Cubic MgCdCr4Se8 from first principles

This crystal was derived from CdCr2S4 (Fd-3m) by replacing S by Se, then replacing 50% of the Cd by Mg in an ordered pattern.

How was it computed?
Our DFT code relaxed the cell in PBEsol, with our DFT code's soft PAW datasets, plane waves to 420 eV, Gaussian smearing of 0.02 eV. That geometry also served for the hybrid B3LYP (VASP) and PBE+U (VASP; U = 3.7 eV on Cr d).

Computing times, on virtual CPUs of a shared Intel Xeon (Granite Rapids) server
Method | k-points | One run
PBEsol (our DFT code) | 4×4×4 | 76 s on 6 CPUs
PBE+U (VASP) | 4×4×4 | not given
mBJ (VASP) | 4×4×4 | not given
B3LYP (VASP) | 2×2×2 | not given
One run is the wall time to compute the 14-atom cell from scratch, at fixed geometry with those k-points, plus any analysis of its bands, orbitals and charges, which differs between methods.

Bulk MgCdCr4Se8 was computed with parallel spins. At its relaxed geometry under PBEsol, the lower of two antiparallel starts ends about 15 meV per magnetic atom higher, and no other order was tried.

What does the calculation predict?
Property | PBEsol | B3LYP | PBE+U
Band gap (eV) | 0.43 | 1.91 | 0.66
Formation energy (eV/atom) | −0.589 | n/a | n/a
Spin moment per atom (μB) | 0.86 | 0.86 | 0.86
Volume per atom (Å³) | 21.53 | n/a | n/a
Bulk modulus (GPa) | 74 | n/a | n/a

In PBEsol the valence edge is mainly Se p and Cr d; the conduction edge is mainly Cr d and Cd s.

What is known of its stability?
At 0 K, PBEsol finds no imaginary vibration at the zone centre.

Where are the atoms?
data_MgCdCr4Se8
_symmetry_space_group_name_H-M 'F-43m'
_symmetry_Int_Tables_number 216
_cell_length_a 10.643
_cell_length_b 10.643
_cell_length_c 10.643
_cell_angle_alpha 90
_cell_angle_beta 90
_cell_angle_gamma 90
loop_
_atom_site_label
_atom_site_fract_x
_atom_site_fract_y
_atom_site_fract_z
Se1 0.1404 0.1404 0.6404
Se2 0.1115 0.1115 0.1115
Cr1 0.1245 0.1245 0.8755
Mg1 0.25 0.25 0.25
Cd1 0 0 0.5